Relaxed structures: NbNiAl2

Shear strain was applied to NbNiAl2 between [110] and [001]. The strain is the decrease of the right angle between them, in hundredths of a radian. Only the atoms relaxed in the strained cells.

NbNiAl2 (I-4m2), +1.5% shear strain between [110] and [001], relaxed in PBEsol:
{"group": "C2", "cell": {"a": 5.336, "b": 5.336, "c": 4.815, "beta": 122.79}, "sites": [["Al", "2a", 0, 0.5004, 0], ["Al", "2b", 0, 0.749, 0.5], ["Nb", "2a", 0, 0.0012, 0], ["Ni", "2b", 0, 0.2494, 0.5]]}

NbNiAl2 (I-4m2), +1.5% shear strain between [110] and [001], relaxed in r2SCAN:
{"group": "C2", "cell": {"a": 5.355, "b": 5.355, "c": 4.832, "beta": 122.79}, "sites": [["Al", "2a", 0, 0.5005, 0], ["Al", "2b", 0, 0.7489, 0.5], ["Nb", "2a", 0, 0.0012, 0], ["Ni", "2b", 0, 0.2494, 0.5]]}

NbNiAl2 (I-4m2), +3% shear strain between [110] and [001], relaxed in PBEsol:
{"group": "C2", "cell": {"a": 5.337, "b": 5.336, "c": 4.782, "beta": 122.18}, "sites": [["Al", "2a", 0, 0.5008, 0], ["Al", "2b", 0, 0.748, 0.5], ["Nb", "2a", 0, 0.0023, 0], ["Ni", "2b", 0, 0.2489, 0.5]]}

NbNiAl2 (I-4m2), +3% shear strain between [110] and [001], relaxed in r2SCAN:
{"group": "C2", "cell": {"a": 5.356, "b": 5.355, "c": 4.799, "beta": 122.18}, "sites": [["Al", "2a", 0, 0.5009, 0], ["Al", "2b", 0, 0.7478, 0.5], ["Nb", "2a", 0, 0.0024, 0], ["Ni", "2b", 0, 0.2489, 0.5]]}

NbNiAl2 (I-4m2), +4.5% shear strain between [110] and [001], relaxed in PBEsol:
{"group": "C2", "cell": {"a": 5.337, "b": 5.336, "c": 4.748, "beta": 121.58}, "sites": [["Al", "2a", 0, 0.5011, 0], ["Al", "2b", 0, 0.747, 0.5], ["Nb", "2a", 0, 0.0035, 0], ["Ni", "2b", 0, 0.2485, 0.5]]}

NbNiAl2 (I-4m2), +4.5% shear strain between [110] and [001], relaxed in r2SCAN:
{"group": "C2", "cell": {"a": 5.356, "b": 5.355, "c": 4.765, "beta": 121.58}, "sites": [["Al", "2a", 0, 0.5013, 0], ["Al", "2b", 0, 0.7468, 0.5], ["Nb", "2a", 0, 0.0036, 0], ["Ni", "2b", 0, 0.2484, 0.5]]}
